Relaxed structures: La3Ir7Pd2

In La3Ir7Pd2, one Ir atom in 21 (6-fold site) was replaced by Ag or Pt. All runs used one cell of 36 atoms, in which the atoms and the lattice relaxed.

La3Ir7Pd2 (C2/m), relaxed in r2SCAN:
{"group": "C2/m", "cell": {"a": 9.284, "b": 5.363, "c": 9.448, "beta": 109.15}, "sites": [["Ir", "2d", 0, 0.5, 0.5], ["Ir", "4i", 0.0837, 0.5, 0.2489], ["Ir", "8j", 0.1675, 0.2491, 0.7515], ["La", "2a", 0, 0, 0], ["La", "4i", 0.1398, 0, 0.4196], ["Pd", "4i", 0.1668, 0.5, 0.0012]]}

La3Ir7Pd2 (C2/m), relaxed in PBEsol:
{"group": "C2/m", "cell": {"a": 9.221, "b": 5.326, "c": 9.362, "beta": 109.19}, "sites": [["Ir", "2d", 0, 0.5, 0.5], ["Ir", "4i", 0.0837, 0.5, 0.2488], ["Ir", "8j", 0.1675, 0.2491, 0.7516], ["La", "2a", 0, 0, 0], ["La", "4i", 0.1403, 0, 0.4209], ["Pd", "4i", 0.1667, 0.5, 0.0008]]}

La3Ir7Pd2 (C2/m), relaxed in HSE06:
{"group": "C2/m", "cell": {"a": 9.24, "b": 5.335, "c": 9.437, "beta": 109.08}, "sites": [["Ir", "2d", 0, 0.5, 0.5], ["Ir", "4i", 0.0841, 0.5, 0.2498], ["Ir", "8j", 0.1673, 0.2489, 0.7505], ["La", "2a", 0, 0, 0], ["La", "4i", 0.1397, 0, 0.4192], ["Pd", "4i", 0.1669, 0.5, 0.0013]]}

Ag substituting for Ir (6-fold site) in La3Ir7Pd2 (C2/m), 1 in 21, relaxed in r2SCAN:
{"group": "C2/m", "cell": {"a": 9.304, "b": 16.118, "c": 9.46, "beta": 109.13}, "sites": [["Ag", "2c", 0, 0, 0.5], ["Ir", "4h", 0, 0.3331, 0.5], ["Ir", "4i", 0.0826, 0, 0.2439], ["Ir", "8j", 0.0838, 0.3329, 0.2491], ["Ir", "8j", 0.1663, 0.4171, 0.7489], ["Ir", "8j", 0.1679, 0.2497, 0.7514], ["Ir", "8j", 0.1705, 0.084, 0.7586], ["La", "2b", 0, 0.5, 0], ["La", "4g", 0, 0.168, 0], ["La", "4i", 0.1363, 0.5, 0.4165], ["La", "8j", 0.1401, 0.168, 0.4166], ["Pd", "4i", 0.1669, 0, 0.003], ["Pd", "8j", 0.1669, 0.3337, 0.0003]]}

Ag substituting for Ir (6-fold site) in La3Ir7Pd2 (C2/m), 1 in 21, relaxed in PBEsol:
{"group": "C2/m", "cell": {"a": 9.239, "b": 16.007, "c": 9.37, "beta": 109.18}, "sites": [["Ag", "2c", 0, 0, 0.5], ["Ir", "4h", 0, 0.3331, 0.5], ["Ir", "4i", 0.0827, 0, 0.2443], ["Ir", "8j", 0.0836, 0.333, 0.2488], ["Ir", "8j", 0.1664, 0.4171, 0.7493], ["Ir", "8j", 0.1679, 0.2497, 0.7515], ["Ir", "8j", 0.1701, 0.084, 0.7579], ["La", "2b", 0, 0.5, 0], ["La", "4g", 0, 0.1678, 0], ["La", "4i", 0.1371, 0.5, 0.418], ["La", "8j", 0.1405, 0.1679, 0.4182], ["Pd", "4i", 0.1666, 0, 0.0024], ["Pd", "8j", 0.1669, 0.3337, 0.0001]]}

Ag substituting for Ir (6-fold site) in La3Ir7Pd2 (C2/m), 1 in 21, relaxed in HSE06:
{"group": "C2/m", "cell": {"a": 9.263, "b": 16.049, "c": 9.443, "beta": 109.07}, "sites": [["Ag", "2c", 0, 0, 0.5], ["Ir", "4h", 0, 0.3333, 0.5], ["Ir", "4i", 0.0828, 0, 0.2445], ["Ir", "8j", 0.0842, 0.3329, 0.2499], ["Ir", "8j", 0.1661, 0.417, 0.747], ["Ir", "8j", 0.167, 0.2494, 0.7508], ["Ir", "8j", 0.1706, 0.0838, 0.7587], ["La", "2b", 0, 0.5, 0], ["La", "4g", 0, 0.1683, 0], ["La", "4i", 0.1358, 0.5, 0.4161], ["La", "8j", 0.1403, 0.1682, 0.4162], ["Pd", "4i", 0.1667, 0, 0.0037], ["Pd", "8j", 0.1672, 0.3341, 0.0005]]}

Pt substituting for Ir (6-fold site) in La3Ir7Pd2 (C2/m), 1 in 21, relaxed in r2SCAN:
{"group": "C2/m", "cell": {"a": 9.29, "b": 16.098, "c": 9.449, "beta": 109.15}, "sites": [["Ir", "4h", 0, 0.3334, 0.5], ["Ir", "4i", 0.0841, 0, 0.2475], ["Ir", "8j", 0.0835, 0.3331, 0.2488], ["Ir", "8j", 0.167, 0.417, 0.7507], ["Ir", "8j", 0.1675, 0.2498, 0.7517], ["Ir", "8j", 0.1687, 0.084, 0.7536], ["La", "2b", 0, 0.5, 0], ["La", "4g", 0, 0.1672, 0], ["La", "4i", 0.1387, 0.5, 0.4185], ["La", "8j", 0.1399, 0.1671, 0.4187], ["Pd", "4i", 0.1661, 0, 0.0018], ["Pd", "8j", 0.1673, 0.3339, 0.0012], ["Pt", "2c", 0, 0, 0.5]]}

Pt substituting for Ir (6-fold site) in La3Ir7Pd2 (C2/m), 1 in 21, relaxed in PBEsol:
{"group": "C2/m", "cell": {"a": 9.227, "b": 15.988, "c": 9.363, "beta": 109.2}, "sites": [["Ir", "4h", 0, 0.3333, 0.5], ["Ir", "4i", 0.084, 0, 0.2475], ["Ir", "8j", 0.0835, 0.3331, 0.2487], ["Ir", "8j", 0.167, 0.417, 0.7509], ["Ir", "8j", 0.1676, 0.2498, 0.7518], ["Ir", "8j", 0.1686, 0.0839, 0.7535], ["La", "2b", 0, 0.5, 0], ["La", "4g", 0, 0.1671, 0], ["La", "4i", 0.1393, 0.5, 0.4198], ["La", "8j", 0.1403, 0.1671, 0.42], ["Pd", "4i", 0.166, 0, 0.0012], ["Pd", "8j", 0.1671, 0.3338, 0.0008], ["Pt", "2c", 0, 0, 0.5]]}

Pt substituting for Ir (6-fold site) in La3Ir7Pd2 (C2/m), 1 in 21, relaxed in HSE06:
{"group": "C2/m", "cell": {"a": 9.249, "b": 16.024, "c": 9.432, "beta": 109.1}, "sites": [["Ir", "4h", 0, 0.3335, 0.5], ["Ir", "4i", 0.0846, 0, 0.2486], ["Ir", "8j", 0.0839, 0.3332, 0.2496], ["Ir", "8j", 0.1669, 0.417, 0.7494], ["Ir", "8j", 0.167, 0.2496, 0.7508], ["Ir", "8j", 0.1686, 0.084, 0.7527], ["La", "2b", 0, 0.5, 0], ["La", "4g", 0, 0.1675, 0], ["La", "4i", 0.1384, 0.5, 0.4181], ["La", "8j", 0.1399, 0.1672, 0.4184], ["Pd", "4i", 0.1659, 0, 0.0021], ["Pd", "8j", 0.1677, 0.334, 0.0015], ["Pt", "2c", 0, 0, 0.5]]}
